Relaxed structures: Ni5Zn2As

Films of Ni5Zn2As with (100) faces were cut to different thicknesses. Each has the bulk's composition, and bare surfaces. Indices refer to the conventional cell of the ordered crystal (I4/mmm). The in-plane lattice was held at the bulk's, and all atoms relaxed.

Ni5Zn2As (I4/mmm), relaxed in PBEsol:
{"group": "I4/mmm", "cell": {"a": 3.617, "c": 13.799}, "sites": [["As", "2b", 0, 0, 0.5], ["Ni", "2a", 0, 0, 0], ["Ni", "8g", 0, 0.5, 0.1224], ["Zn", "4e", 0, 0, 0.2465]]}

Ni5Zn2As (I4/mmm), relaxed in r2SCAN+rVV10:
{"group": "I4/mmm", "cell": {"a": 3.618, "c": 13.77}, "sites": [["As", "2b", 0, 0, 0.5], ["Ni", "2a", 0, 0, 0], ["Ni", "8g", 0, 0.5, 0.1226], ["Zn", "4e", 0, 0, 0.2464]]}

The (100) surface of Ni5Zn2As (I4/mmm), 3.6 Å film, relaxed in r2SCAN:
16
Lattice="13.8111 0 0 0 3.6327 0 0 0 14.8087" pbc="T T F"
Zn 3.561 1.816 6.298
Zn 10.25 1.816 6.298
Ni 1.844 0 6.484
Ni 11.967 0 6.484
As 0 1.816 6.555
Ni 5.095 0 6.762
Ni 8.716 0 6.762
Ni 6.906 1.816 6.757
Ni 1.81 1.816 8.047
Ni 12.001 1.816 8.047
Ni 0 0 8.052
As 6.906 0 8.253
Ni 5.062 1.816 8.325
Ni 8.749 1.816 8.325
Zn 3.344 0 8.511
Zn 10.467 0 8.511

The (100) surface of Ni5Zn2As (I4/mmm), 3.6 Å film, relaxed in PBEsol:
16
Lattice="13.799 0 0 0 3.6174 0 0 0 14.8087" pbc="T T F"
Zn 3.528 1.809 6.315
Zn 10.271 1.809 6.315
Ni 1.8 0 6.517
Ni 11.998 0 6.517
As 0 1.809 6.588
Ni 5.102 0 6.72
Ni 8.697 0 6.72
Ni 6.899 1.809 6.69
Ni 0 0 8.119
Ni 1.797 1.809 8.089
Ni 12.002 1.809 8.089
As 6.899 0 8.22
Ni 5.099 1.809 8.292
Ni 8.7 1.809 8.292
Zn 3.371 0 8.494
Zn 10.428 0 8.494

The (100) surface of Ni5Zn2As (I4/mmm), 3.6 Å film, relaxed in r2SCAN+rVV10:
16
Lattice="13.7706 0 0 0 3.6179 0 0 0 14.8087" pbc="T T F"
Zn 3.544 1.809 6.307
Zn 10.227 1.809 6.307
Ni 1.821 0 6.487
Ni 11.95 0 6.487
As 0 1.809 6.558
Ni 5.085 0 6.749
Ni 8.685 0 6.749
Ni 6.885 1.809 6.734
Ni 0 0 8.075
Ni 1.8 1.809 8.06
Ni 11.971 1.809 8.06
As 6.885 0 8.251
Ni 5.064 1.809 8.321
Ni 8.706 1.809 8.321
Zn 3.342 0 8.502
Zn 10.429 0 8.502

The (100) surface of Ni5Zn2As (I4/mmm), 5.4 Å film, relaxed in r2SCAN:
24
Lattice="13.8111 0 0 0 3.6327 0 0 0 16.6174" pbc="T T F"
Zn 3.428 1.816 6.356
Zn 10.384 1.816 6.356
Ni 1.565 0 6.477
Ni 12.246 0 6.477
As 0 1.816 6.469
Ni 5.145 0 6.699
Ni 8.666 0 6.699
Ni 6.906 1.816 6.812
Ni 0 0 8.309
Zn 3.251 0 8.309
As 6.906 0 8.309
Zn 10.56 0 8.309
Ni 1.633 1.816 8.309
Ni 4.931 1.816 8.309
Ni 8.88 1.816 8.309
Ni 12.178 1.816 8.309
Ni 6.906 1.816 9.805
Ni 5.145 0 9.918
Ni 8.666 0 9.918
Ni 1.565 0 10.14
Ni 12.246 0 10.14
As 0 1.816 10.149
Zn 3.428 1.816 10.261
Zn 10.384 1.816 10.261

The (100) surface of Ni5Zn2As (I4/mmm), 5.4 Å film, relaxed in PBEsol:
24
Lattice="13.799 0 0 0 3.6174 0 0 0 16.6174" pbc="T T F"
Zn 3.424 1.809 6.354
Zn 10.375 1.809 6.354
Ni 1.569 0 6.488
Ni 12.23 0 6.488
As 0 1.809 6.487
Ni 5.15 0 6.692
Ni 8.649 0 6.692
Ni 6.899 1.809 6.808
Ni 0 0 8.309
Zn 3.265 0 8.309
As 6.899 0 8.309
Zn 10.534 0 8.309
Ni 1.642 1.809 8.309
Ni 4.937 1.809 8.309
Ni 8.862 1.809 8.309
Ni 12.157 1.809 8.309
Ni 6.899 1.809 9.81
Ni 5.15 0 9.925
Ni 8.649 0 9.925
Ni 1.569 0 10.129
Ni 12.23 0 10.129
As 0 1.809 10.131
Zn 3.424 1.809 10.263
Zn 10.375 1.809 10.263

The (100) surface of Ni5Zn2As (I4/mmm), 5.4 Å film, relaxed in r2SCAN+rVV10:
24
Lattice="13.7706 0 0 0 3.6179 0 0 0 16.6174" pbc="T T F"
Zn 3.419 1.809 6.357
Zn 10.352 1.809 6.357
Ni 1.566 0 6.481
Ni 12.204 0 6.481
As 0 1.809 6.474
Ni 5.133 0 6.695
Ni 8.638 0 6.695
Ni 6.885 1.809 6.805
Ni 0 0 8.309
Zn 3.249 0 8.309
As 6.885 0 8.309
Zn 10.522 0 8.309
Ni 1.635 1.809 8.309
Ni 4.923 1.809 8.309
Ni 8.847 1.809 8.309
Ni 12.135 1.809 8.309
Ni 6.885 1.809 9.813
Ni 5.133 0 9.923
Ni 8.638 0 9.923
Ni 1.566 0 10.136
Ni 12.204 0 10.136
As 0 1.809 10.143
Zn 3.419 1.809 10.26
Zn 10.352 1.809 10.26

The (100) surface of Ni5Zn2As (I4/mmm), 7.2 Å film, relaxed in r2SCAN:
32
Lattice="13.8111 0 0 0 3.6327 0 0 0 18.426" pbc="T T F"
Zn 3.247 1.816 6.367
Zn 10.565 1.816 6.367
Ni 5.049 0 6.527
Ni 8.762 0 6.527
As 0 1.816 6.581
Ni 6.906 1.816 6.644
Ni 1.392 0 6.719
Ni 12.419 0 6.719
As 6.906 0 8.063
Ni 4.973 1.816 8.129
Ni 8.839 1.816 8.129
Zn 3.305 0 8.27
Zn 10.506 0 8.27
Ni 1.639 1.816 8.469
Ni 12.172 1.816 8.469
Ni 0 0 8.788
Ni 6.906 1.816 9.638
Ni 5.267 0 9.957
Ni 8.544 0 9.957
Zn 3.6 1.816 10.156
Zn 10.211 1.816 10.156
Ni 1.933 0 10.297
Ni 11.878 0 10.297
As 0 1.816 10.363
Ni 5.513 1.816 11.707
Ni 8.298 1.816 11.707
Ni 0 0 11.782
As 6.906 0 11.845
Ni 1.857 1.816 11.899
Ni 11.954 1.816 11.899
Zn 3.659 0 12.059
Zn 10.152 0 12.059

The (100) surface of Ni5Zn2As (I4/mmm), 7.2 Å film, relaxed in PBEsol:
32
Lattice="13.799 0 0 0 3.6174 0 0 0 18.426" pbc="T T F"
Zn 3.256 1.809 6.367
Zn 10.543 1.809 6.367
Ni 5.066 0 6.536
Ni 8.733 0 6.536
As 0 1.809 6.609
Ni 1.402 0 6.715
Ni 12.397 0 6.715
Ni 6.899 1.809 6.652
As 6.899 0 8.09
Ni 4.976 1.809 8.143
Ni 8.823 1.809 8.143
Zn 3.311 0 8.267
Zn 10.488 0 8.267
Ni 1.645 1.809 8.468
Ni 12.154 1.809 8.468
Ni 0 0 8.764
Ni 6.899 1.809 9.662
Ni 5.254 0 9.958
Ni 8.545 0 9.958
Zn 3.589 1.809 10.159
Zn 10.21 1.809 10.159
Ni 1.923 0 10.283
Ni 11.876 0 10.283
As 0 1.809 10.336
Ni 5.498 1.809 11.711
Ni 8.301 1.809 11.711
Ni 0 0 11.774
As 6.899 0 11.817
Ni 1.833 1.809 11.89
Ni 11.966 1.809 11.89
Zn 3.643 0 12.059
Zn 10.156 0 12.059

The (100) surface of Ni5Zn2As (I4/mmm), 7.2 Å film, relaxed in r2SCAN+rVV10:
32
Lattice="13.7706 0 0 0 3.6179 0 0 0 18.426" pbc="T T F"
Zn 3.243 1.809 6.37
Zn 10.528 1.809 6.37
Ni 5.04 0 6.53
Ni 8.731 0 6.53
As 0 1.809 6.586
Ni 6.885 1.809 6.644
Ni 1.397 0 6.718
Ni 12.373 0 6.718
As 6.885 0 8.074
Ni 4.965 1.809 8.137
Ni 8.806 1.809 8.137
Zn 3.3 0 8.272
Zn 10.47 0 8.272
Ni 1.639 1.809 8.469
Ni 12.132 1.809 8.469
Ni 0 0 8.771
Ni 6.885 1.809 9.655
Ni 5.247 0 9.957
Ni 8.524 0 9.957
Zn 3.585 1.809 10.154
Zn 10.186 1.809 10.154
Ni 1.921 0 10.289
Ni 11.85 0 10.289
As 0 1.809 10.352
Ni 5.488 1.809 11.708
Ni 8.283 1.809 11.708
Ni 0 0 11.782
As 6.885 0 11.84
Ni 1.846 1.809 11.896
Ni 11.925 1.809 11.896
Zn 3.643 0 12.056
Zn 10.128 0 12.056

The (100) surface of Ni5Zn2As (I4/mmm), 9.0 Å film, relaxed in r2SCAN:
40
Lattice="13.8111 0 0 0 3.6327 0 0 0 20.2347" pbc="T T F"
As 0 1.816 6.436
Zn 3.466 1.816 6.381
Zn 10.345 1.816 6.381
Ni 1.474 0 6.526
Ni 12.337 0 6.526
Ni 5.232 0 6.67
Ni 8.58 0 6.67
Ni 6.906 1.816 6.699
Zn 3.339 0 8.217
Zn 10.472 0 8.217
Ni 1.662 1.816 8.249
Ni 12.149 1.816 8.249
Ni 5.109 1.816 8.329
Ni 8.702 1.816 8.329
As 6.906 0 8.364
Ni 0 0 8.487
Ni 1.8 0 10.117
Ni 5.154 0 10.117
Ni 8.658 0 10.117
Ni 12.011 0 10.117
As 0 1.816 10.117
Zn 3.449 1.816 10.117
Ni 6.906 1.816 10.117
Zn 10.362 1.816 10.117
Ni 0 0 11.747
As 6.906 0 11.871
Ni 5.109 1.816 11.906
Ni 8.702 1.816 11.906
Zn 3.339 0 12.017
Zn 10.472 0 12.017
Ni 1.662 1.816 11.986
Ni 12.149 1.816 11.986
Ni 6.906 1.816 13.536
Ni 5.232 0 13.565
Ni 8.58 0 13.565
Ni 1.474 0 13.708
Ni 12.337 0 13.708
As 0 1.816 13.799
Zn 3.466 1.816 13.854
Zn 10.345 1.816 13.854

The (100) surface of Ni5Zn2As (I4/mmm), 9.0 Å film, relaxed in PBEsol:
40
Lattice="13.799 0 0 0 3.6174 0 0 0 20.2347" pbc="T T F"
Zn 3.453 1.809 6.384
Zn 10.345 1.809 6.384
Ni 1.477 0 6.542
Ni 12.322 0 6.542
As 0 1.809 6.467
Ni 5.226 0 6.671
Ni 8.573 0 6.671
Ni 6.899 1.809 6.707
Zn 3.346 0 8.223
Zn 10.453 0 8.223
Ni 1.664 1.809 8.268
Ni 5.108 1.809 8.332
Ni 8.69 1.809 8.332
Ni 12.135 1.809 8.268
As 6.899 0 8.369
Ni 0 0 8.494
Ni 1.803 0 10.117
Ni 5.157 0 10.117
Ni 8.642 0 10.117
Ni 11.996 0 10.117
As 0 1.809 10.117
Zn 3.452 1.809 10.117
Ni 6.899 1.809 10.117
Zn 10.347 1.809 10.117
Ni 0 0 11.741
As 6.899 0 11.866
Ni 5.108 1.809 11.902
Ni 8.69 1.809 11.902
Zn 3.346 0 12.012
Zn 10.453 0 12.012
Ni 1.664 1.809 11.967
Ni 12.135 1.809 11.967
Ni 6.899 1.809 13.528
Ni 5.226 0 13.564
Ni 8.573 0 13.564
Ni 1.477 0 13.692
Ni 12.322 0 13.692
As 0 1.809 13.767
Zn 3.453 1.809 13.851
Zn 10.345 1.809 13.851

The (100) surface of Ni5Zn2As (I4/mmm), 9.0 Å film, relaxed in r2SCAN+rVV10:
40
Lattice="13.7706 0 0 0 3.6179 0 0 0 20.2347" pbc="T T F"
As 0 1.809 6.449
Zn 3.455 1.809 6.388
Zn 10.316 1.809 6.388
Ni 1.482 0 6.533
Ni 12.289 0 6.533
Ni 5.215 0 6.672
Ni 8.556 0 6.672
Ni 6.885 1.809 6.699
Zn 3.334 0 8.227
Zn 10.437 0 8.227
Ni 1.662 1.809 8.258
Ni 5.097 1.809 8.335
Ni 8.674 1.809 8.335
Ni 12.109 1.809 8.258
As 6.885 0 8.367
Ni 0 0 8.478
Ni 1.786 0 10.117
Ni 5.138 0 10.117
Ni 8.633 0 10.117
Ni 11.985 0 10.117
As 0 1.809 10.117
Zn 3.437 1.809 10.117
Ni 6.885 1.809 10.117
Zn 10.333 1.809 10.117
Ni 0 0 11.756
As 6.885 0 11.868
Ni 5.097 1.809 11.9
Ni 8.674 1.809 11.9
Zn 3.334 0 12.008
Zn 10.437 0 12.008
Ni 1.662 1.809 11.977
Ni 12.109 1.809 11.977
Ni 6.885 1.809 13.536
Ni 5.215 0 13.562
Ni 8.556 0 13.562
Ni 1.482 0 13.702
Ni 12.289 0 13.702
As 0 1.809 13.786
Zn 3.455 1.809 13.847
Zn 10.316 1.809 13.847
